MgZr2Zn (P4/mmm)

This crystal was modelled from MgZr2Ga (P4/mmm) by replacing Ga by Zn.

r2SCAN: meta-GGA DFT (our DFT code), gave the structure
HSE06: hybrid DFT (our DFT code), relaxed for itself

Computing times, on virtual CPUs of a shared AMD EPYC server
Method | k-points | One run
r2SCAN (our DFT code) | 9×9×10 | 38 s on 1 CPU
MS2 (VASP) | 9×9×10 | not given
HSE06 (our DFT code) | 7×7×8 | 56 s on 2 CPUs
One run is the wall time to compute the 4-atom cell from scratch, at fixed geometry with those k-points, plus any analysis of its bands, orbitals and charges, which differs between methods.

The plasma energy is the unscreened one, from the bands' slopes on the Fermi surface, which was sampled on a fine grid of its own, and not on the k-mesh. It is not the plasmon's energy, which is shifted by transitions between bands. Among metals that have been measured, Drude fits to optical data mostly come within 10% of such values for simple and noble metals. They are up to about 40% lower for transition metals and their compounds, and lower still for strongly correlated ones. The mean over directions is a root mean square. The resistivity is only the part that phonons cause in a perfect, ordered crystal, by the Boltzmann equation with harmonic phonons and no thermal expansion. In tests, half of 74 compounds measured 1.1 to 2 times r2SCAN's value, or 1.2 to 2.1 times PBEsol's, in part from their defects. A quarter measured more, carbides often several times as much, and a few about a third less than was computed. The mean over directions is the inverse of the mean conductivity, and is near a polycrystal's value. HSE06 tends to make a metal's bands too wide and its moments too large, so a GGA is often nearer to measurement.

data_MgZr2Zn
_symmetry_space_group_name_H-M 'P4/mmm'
_symmetry_Int_Tables_number 123
_cell_length_a 4.404
_cell_length_b 4.404
_cell_length_c 4.111
_cell_angle_alpha 90
_cell_angle_beta 90
_cell_angle_gamma 90
loop_
_atom_site_label
_atom_site_fract_x
_atom_site_fract_y
_atom_site_fract_z
Mg1 0 0 0
Zn1 0.5 0.5 0
Zr1 0 0.5 0.5

At 0 K, r2SCAN finds no imaginary vibration in a supercell of 108 atoms, though the machine-learned potential PET-MAD-S 1.6 finds a vibration that is very soft or unstable.

Formation energy (eV/atom): r2SCAN gives −0.078, HSE06 gives −0.048
Volume per atom (Å³): r2SCAN gives 19.93, HSE06 gives 20.03
Resistivity from phonons at 300 K (mean over directions), in μΩ cm: r2SCAN gives 33.4
Drude plasma energy (mean over directions), in eV: r2SCAN gives 4.36

It has no band gap in r2SCAN, and the states at the Fermi level are mainly Zr d. It has none in HSE06 either.